Crystal record: PbCdSn2Se4 (P2)

This crystal was built from PbCdSn2S4 (I4/mmm; itself made from PbS by substitution) by replacing S by Se, then rearranging the Sn and Pb atoms into a pattern of space group P2.

Method
We optimised the atoms and lattice with plane-wave PBEsol in VASP, keeping the symmetry. For comparison we relaxed it with the machine-learned potential PET-MAD-S 1.6.

Computing times, on virtual CPUs of a shared Intel Xeon server
Method | k-points | One run
PBEsol (VASP) | 5×5×4 | not given
r2SCAN (GPAW) | 5×5×4 | 16 min on 8 CPUs
HSE06 (VASP) | 3×3×2 | not given
PET-MAD-S 1.6 | n/a | under 1 s on 1 CPU
One run is the wall time to compute the 16-atom cell from scratch, at fixed geometry with those k-points, plus any analysis of its bands, orbitals and charges, which differs between methods.

A machine-learned potential finds that this structure, once disturbed, distorts and gains at least 5 meV per atom.

Properties
Property | Method and value
Formation energy (eV/atom) | PBEsol gives −0.460, PET-MAD-S 1.6 gives −0.526
Volume per atom (Å³) | PBEsol gives 25.87, PET-MAD-S 1.6 gives 27.24

It has no band gap in PBEsol.

Stability
At 0 K, PET-MAD-S 1.6 finds it unstable, with imaginary vibration at the zone centre (down to 42i cm⁻¹). In PBEsol another ordering, of space group Fmmm, lies 3 meV/atom lower.

Structure
The crystal is monoclinic (P2). Its primitive cell in POSCAR format:
PbCdSn2Se4
1.0
-2.9652 2.9652 -5.8678
2.966 -2.966 -5.8686
-5.9473 -5.9473 0
Se Cd Sn Pb
8 2 4 2
Direct
0.7634 0.7579 0.9971
0.2606 0.2662 0.5033
0.253 0.7478 0.7533
0.7509 0.2562 0.2465
0.2366 0.2421 0.9971
0.7394 0.7338 0.5033
0.747 0.2522 0.7533
0.2491 0.7438 0.2465
0 0 0.999
0.5 0.5 0.5
0.5 0 0.7509
0 0.5 0.2496
0 0.5 0.7509
0.5 0.5 0.9993
0.5 0 0.2498
0 0 0.5

Cd has 6 Se at 2.78 to 2.97 Å; Sn has 6 Se at 2.89 to 3.06 Å; Pb has 6 Se at 2.98 to 3.09 Å.